Relaxed structures: LaAuAs

The outermost plane of Au on both faces of a (11-20) film of LaAuAs was replaced by Ni, Cu or Ag. The film has 12 atoms in its cell. They relaxed, at the in-plane lattice that an earlier step gave it.

A (11-20) film of LaAuAs, about 9 Å thick (on the ordered crystal's own axes), relaxed in PBEsol:
12
Lattice="4.1564 0 0 0 7.5944 0 0 0 19.5739" pbc="T T F"
Au 2.091 6.308 6.211
As 2.091 1.443 6.489
La 0.013 3.772 6.652
La 0.013 7.541 8.362
As 2.091 5.008 8.674
Au 2.091 2.51 8.804
Au 2.091 6.307 10.77
As 2.091 1.21 10.9
La 0.013 3.744 11.212
La 0.013 7.569 12.922
As 2.091 5.24 13.084
Au 2.091 2.511 13.363

A (11-20) film of LaAuAs, about 9 Å thick (on the ordered crystal's own axes), relaxed in r2SCAN:
12
Lattice="4.1564 0 0 0 7.5944 0 0 0 19.5739" pbc="T T F"
Au 2.091 6.106 5.863
As 2.091 1.451 6.487
La 0.013 3.798 6.522
La 0.013 7.54 8.264
As 2.091 5.095 8.662
Au 2.091 2.591 8.784
Au 2.091 6.388 10.79
As 2.091 1.298 10.911
La 0.013 3.743 11.31
La 0.013 0 13.052
As 2.091 5.248 13.087
Au 2.091 2.309 13.711

A (11-20) film of LaAuAs, about 9 Å thick (on the ordered crystal's own axes), with Ni for the outermost Au, relaxed in PBEsol:
12
Lattice="4.1564 0 0 0 7.5944 0 0 0 20.153" pbc="T T F"
As 2.095 1.319 6.774
La 0.014 3.583 7.036
Ni 2.087 6.645 7.207
As 2.093 5.031 8.831
La 0.013 7.561 8.907
Au 2.088 2.441 9.093
Au 2.088 6.239 11.06
La 0.013 3.764 11.246
As 2.093 1.233 11.322
Ni 2.087 2.847 12.946
La 0.014 7.38 13.117
As 2.095 5.117 13.379

A (11-20) film of LaAuAs, about 9 Å thick (on the ordered crystal's own axes), with Ni for the outermost Au, relaxed in r2SCAN:
12
Lattice="4.1564 0 0 0 7.5944 0 0 0 20.153" pbc="T T F"
As 2.097 1.316 6.725
La 0.014 3.584 6.977
Ni 2.083 6.633 7.15
As 2.097 5.046 8.806
La 0.013 7.561 8.892
Au 2.085 2.44 9.075
Au 2.085 6.237 11.078
As 2.097 1.249 11.347
La 0.013 3.764 11.261
Ni 2.083 2.836 13.003
La 0.014 7.381 13.176
As 2.097 5.113 13.428

A (11-20) film of LaAuAs, about 9 Å thick (on the ordered crystal's own axes), with Cu for the outermost Au, relaxed in PBEsol:
12
Lattice="4.1564 0 0 0 7.5944 0 0 0 20.153" pbc="T T F"
As 2.091 1.307 6.83
La 0.013 3.558 7.017
Cu 2.091 6.567 6.954
As 2.091 5.037 8.753
La 0.013 0.055 8.967
Au 2.09 2.462 9.163
Au 2.09 6.259 10.99
La 0.013 3.852 11.187
As 2.091 1.24 11.4
La 0.013 7.355 13.136
Cu 2.091 2.769 13.199
As 2.091 5.104 13.323

A (11-20) film of LaAuAs, about 9 Å thick (on the ordered crystal's own axes), with Cu for the outermost Au, relaxed in r2SCAN:
12
Lattice="4.1564 0 0 0 7.5944 0 0 0 20.153" pbc="T T F"
As 2.091 1.282 6.767
Cu 2.091 6.532 6.846
La 0.013 3.564 6.94
As 2.091 5.084 8.711
La 0.013 0.05 8.942
Au 2.091 2.473 9.122
Au 2.091 6.27 11.031
La 0.013 3.847 11.211
As 2.091 1.287 11.442
La 0.013 7.361 13.213
Cu 2.091 2.735 13.307
As 2.091 5.079 13.386

A (11-20) film of LaAuAs, about 9 Å thick (on the ordered crystal's own axes), with Ag for the outermost Au, relaxed in PBEsol:
12
Lattice="4.1564 0 0 0 7.5944 0 0 0 20.153" pbc="T T F"
Ag 2.091 6.419 6.484
As 2.091 1.432 6.84
La 0.013 3.651 7.007
As 2.091 5.008 8.836
La 0.013 7.587 8.77
Au 2.091 2.484 9.187
Au 2.091 6.281 10.966
As 2.091 1.211 11.317
La 0.013 3.789 11.383
La 0.013 7.448 13.146
As 2.091 5.23 13.314
Ag 2.091 2.622 13.669

A (11-20) film of LaAuAs, about 9 Å thick (on the ordered crystal's own axes), with Ag for the outermost Au, relaxed in r2SCAN:
12
Lattice="4.1564 0 0 0 7.5944 0 0 0 20.153" pbc="T T F"
Ag 2.091 6.353 6.209
As 2.091 1.433 6.801
La 0.013 3.683 6.924
La 0.013 7.544 8.649
As 2.091 5.052 8.843
Au 2.091 2.514 9.154
Au 2.091 6.311 10.999
As 2.091 1.255 11.31
La 0.013 3.747 11.504
La 0.013 7.481 13.229
As 2.091 5.23 13.352
Ag 2.091 2.556 13.944
